Relaxed structures: Zr2Ru12Si7

In Zr2Ru12Si7, one Zr atom in 4 (18-fold site) was replaced by Na or Hf. All runs used one cell of 42 atoms, in which the atoms and the lattice relaxed.

Zr2Ru12Si7 (P-6), relaxed in HSE06:
{"group": "P-6", "cell": {"a": 9.362, "c": 3.901}, "sites": [["Ru", "3j", 0.1816, 0.7939, 0], ["Ru", "3j", 0.3976, 0.0984, 0], ["Ru", "3k", 0.1224, 0.5578, 0.5], ["Ru", "3k", 0.2789, 0.2277, 0.5], ["Si", "1c", "1/3", "2/3", 0], ["Si", "3j", 0.4453, 0.3696, 0], ["Si", "3k", 0.0442, 0.2691, 0.5], ["Zr", "1a", 0, 0, 0], ["Zr", "1f", "2/3", "1/3", 0.5]]}

Na substituting for Zr (18-fold site) in Zr2Ru12Si7 (P-6), 1 in 4, relaxed in r2SCAN:
{"group": "P-6", "cell": {"a": 9.458, "c": 7.799}, "sites": [["Na", "1a", 0, 0, 0], ["Ru", "3j", 0.098, 0.393, 0], ["Ru", "3j", 0.3886, 0.2105, 0], ["Ru", "3k", 0.094, 0.3952, 0.5], ["Ru", "3k", 0.3878, 0.2123, 0.5], ["Ru", "6l", 0.0526, 0.766, 0.2512], ["Ru", "6l", 0.5546, 0.124, 0.2513], ["Si", "1e", "2/3", "1/3", 0], ["Si", "1f", "2/3", "1/3", 0.5], ["Si", "3j", 0.0781, 0.6261, 0], ["Si", "3k", 0.0847, 0.6336, 0.5], ["Si", "6l", 0.2669, 0.044, 0.2513], ["Zr", "1b", 0, 0, 0.5], ["Zr", "2h", "1/3", "2/3", 0.2528]]}

Na substituting for Zr (18-fold site) in Zr2Ru12Si7 (P-6), 1 in 4, relaxed in PBEsol:
{"group": "P-6", "cell": {"a": 9.431, "c": 7.743}, "sites": [["Na", "1a", 0, 0, 0], ["Ru", "3j", 0.1774, 0.3883, 0], ["Ru", "3j", 0.3905, 0.2918, 0], ["Ru", "3k", 0.1746, 0.3871, 0.5], ["Ru", "3k", 0.3918, 0.297, 0.5], ["Ru", "6l", 0.1231, 0.5702, 0.2514], ["Ru", "6l", 0.2886, 0.0528, 0.2517], ["Si", "1c", "1/3", "2/3", 0], ["Si", "1d", "1/3", "2/3", 0.5], ["Si", "3j", 0.455, 0.0777, 0], ["Si", "3k", 0.4551, 0.0839, 0.5], ["Si", "6l", 0.0439, 0.7801, 0.2509], ["Zr", "1b", 0, 0, 0.5], ["Zr", "2i", "2/3", "1/3", 0.2517]]}

Hf substituting for Zr (18-fold site) in Zr2Ru12Si7 (P-6), 1 in 4, relaxed in r2SCAN:
{"group": "P-6", "cell": {"a": 9.44, "c": 7.773}, "sites": [["Hf", "1a", 0, 0, 0], ["Ru", "3j", 0.0972, 0.7037, 0], ["Ru", "3j", 0.3868, 0.1767, 0], ["Ru", "3k", 0.0972, 0.7027, 0.5], ["Ru", "3k", 0.3871, 0.1767, 0.5], ["Ru", "6l", 0.0503, 0.28, 0.2492], ["Ru", "6l", 0.5544, 0.4326, 0.25], ["Si", "1e", "2/3", "1/3", 0], ["Si", "1f", "2/3", "1/3", 0.5], ["Si", "3j", 0.0802, 0.4525, 0], ["Si", "3k", 0.0805, 0.4513, 0.5], ["Si", "6l", 0.2653, 0.2224, 0.2501], ["Zr", "1b", 0, 0, 0.5], ["Zr", "2h", "1/3", "2/3", 0.2506]]}

Hf substituting for Zr (18-fold site) in Zr2Ru12Si7 (P-6), 1 in 4, relaxed in PBEsol:
{"group": "P-6", "cell": {"a": 9.416, "c": 7.718}, "sites": [["Hf", "1a", 0, 0, 0], ["Ru", "3j", 0.0974, 0.7057, 0], ["Ru", "3j", 0.3865, 0.1759, 0], ["Ru", "3k", 0.0973, 0.7048, 0.5], ["Ru", "3k", 0.3867, 0.1758, 0.5], ["Ru", "6l", 0.0501, 0.2811, 0.2493], ["Ru", "6l", 0.5535, 0.4321, 0.25], ["Si", "1e", "2/3", "1/3", 0], ["Si", "1f", "2/3", "1/3", 0.5], ["Si", "3j", 0.0806, 0.4548, 0], ["Si", "3k", 0.0809, 0.4538, 0.5], ["Si", "6l", 0.2635, 0.2209, 0.2502], ["Zr", "1b", 0, 0, 0.5], ["Zr", "2h", "1/3", "2/3", 0.2504]]}

Hf substituting for Zr (18-fold site) in Zr2Ru12Si7 (P-6), 1 in 4, relaxed in HSE06:
{"group": "P-6", "cell": {"a": 9.359, "c": 7.806}, "sites": [["Hf", "1a", 0, 0, 0], ["Ru", "3j", 0.0997, 0.7015, 0], ["Ru", "3j", 0.3873, 0.1823, 0], ["Ru", "3k", 0.0997, 0.7008, 0.5], ["Ru", "3k", 0.3876, 0.1822, 0.5], ["Ru", "6l", 0.0509, 0.2777, 0.2494], ["Ru", "6l", 0.5582, 0.4358, 0.25], ["Si", "1e", "2/3", "1/3", 0], ["Si", "1f", "2/3", "1/3", 0.5], ["Si", "3j", 0.0741, 0.4448, 0], ["Si", "3k", 0.0745, 0.444, 0.5], ["Si", "6l", 0.2696, 0.2256, 0.2502], ["Zr", "1b", 0, 0, 0.5], ["Zr", "2h", "1/3", "2/3", 0.2504]]}
